Relaxed structures: ZnAlSbTe

A uniaxial stress strained ZnAlSbTe along [1-100]. Positive strain is tensile. Indices refer to the conventional cell of the ordered crystal (R3m). The atoms and the rest of the lattice relaxed, so that the only stress is the imposed one.

ZnAlSbTe (R3m), -2% uniaxial strain along [1-100], relaxed in r2SCAN:
{"group": "Cm", "cell": {"a": 7.381, "b": 4.379, "c": 7.508, "beta": 108.59}, "sites": [["Al", "2a", 0.4984, 0, 0.4914], ["Sb", "2a", 0.1218, 0, 0.3681], ["Te", "2a", 0.1209, 0.5, 0.8665], ["Zn", "2a", 0.0012, 0, 0.0009]]}

ZnAlSbTe (R3m), -2% uniaxial strain along [1-100], relaxed in PBEsol:
{"group": "Cm", "cell": {"a": 7.342, "b": 4.358, "c": 7.467, "beta": 108.59}, "sites": [["Al", "2a", 0.4987, 0, 0.4918], ["Sb", "2a", 0.1215, 0, 0.3671], ["Te", "2a", 0.1213, 0.5, 0.8681], ["Zn", "2a", 0.0008, 0, 0.9999]]}

ZnAlSbTe (R3m), -1% uniaxial strain along [1-100], relaxed in r2SCAN:
{"group": "Cm", "cell": {"a": 7.456, "b": 4.363, "c": 7.517, "beta": 109.05}, "sites": [["Al", "2a", 0.4976, 0, 0.491], ["Sb", "2a", 0.1224, 0, 0.3685], ["Te", "2a", 0.1217, 0.5, 0.8669], ["Zn", "2a", 0.0006, 0, 0.0005]]}

ZnAlSbTe (R3m), -1% uniaxial strain along [1-100], relaxed in PBEsol:
{"group": "Cm", "cell": {"a": 7.417, "b": 4.341, "c": 7.474, "beta": 109.05}, "sites": [["Al", "2a", 0.4978, 0, 0.4914], ["Sb", "2a", 0.1221, 0, 0.3675], ["Te", "2a", 0.1221, 0.5, 0.8684], ["Zn", "2a", 0.0003, 0, 0.9995]]}

ZnAlSbTe (R3m), +1% uniaxial strain along [1-100], relaxed in r2SCAN:
{"group": "Cm", "cell": {"a": 7.607, "b": 4.334, "c": 7.531, "beta": 109.92}, "sites": [["Al", "2a", 0.4961, 0, 0.4902], ["Sb", "2a", 0.1235, 0, 0.3693], ["Te", "2a", 0.1231, 0.5, 0.8675], ["Zn", "2a", 0.4996, 0.5, 0.9998]]}

ZnAlSbTe (R3m), +1% uniaxial strain along [1-100], relaxed in PBEsol:
{"group": "Cm", "cell": {"a": 7.566, "b": 4.311, "c": 7.487, "beta": 109.94}, "sites": [["Al", "2a", 0.4962, 0, 0.4906], ["Sb", "2a", 0.1232, 0, 0.3684], ["Te", "2a", 0.1237, 0.5, 0.8691], ["Zn", "2a", 0.4992, 0.5, 0.9988]]}

ZnAlSbTe (R3m), +2% uniaxial strain along [1-100], relaxed in r2SCAN:
{"group": "Cm", "cell": {"a": 7.682, "b": 4.321, "c": 7.537, "beta": 110.33}, "sites": [["Al", "2a", 0.4954, 0, 0.4898], ["Sb", "2a", 0.124, 0, 0.3697], ["Te", "2a", 0.1238, 0.5, 0.8679], ["Zn", "2a", 0.4991, 0.5, 0.9995]]}

ZnAlSbTe (R3m), +2% uniaxial strain along [1-100], relaxed in PBEsol:
{"group": "Cm", "cell": {"a": 7.641, "b": 4.297, "c": 7.493, "beta": 110.36}, "sites": [["Al", "2a", 0.4955, 0, 0.4902], ["Sb", "2a", 0.1237, 0, 0.3689], ["Te", "2a", 0.1244, 0.5, 0.8695], ["Zn", "2a", 0.4987, 0.5, 0.9984]]}

ZnAlSbTe (R3m), +2% uniaxial strain along [1-100], other dimensions held, relaxed in r2SCAN:
{"group": "Cm", "cell": {"a": 7.682, "b": 4.348, "c": 7.542, "beta": 109.85}, "sites": [["Al", "2a", 0.4955, 0, 0.4898], ["Sb", "2a", 0.1239, 0, 0.3697], ["Te", "2a", 0.1236, 0.5, 0.8676], ["Zn", "2a", 0.4993, 0.5, 0.9997]]}

ZnAlSbTe (R3m), +2% uniaxial strain along [1-100], other dimensions held, relaxed in PBEsol:
{"group": "Cm", "cell": {"a": 7.641, "b": 4.325, "c": 7.498, "beta": 109.86}, "sites": [["Al", "2a", 0.4955, 0, 0.4902], ["Sb", "2a", 0.1237, 0, 0.3688], ["Te", "2a", 0.1242, 0.5, 0.8692], ["Zn", "2a", 0.4988, 0.5, 0.9986]]}
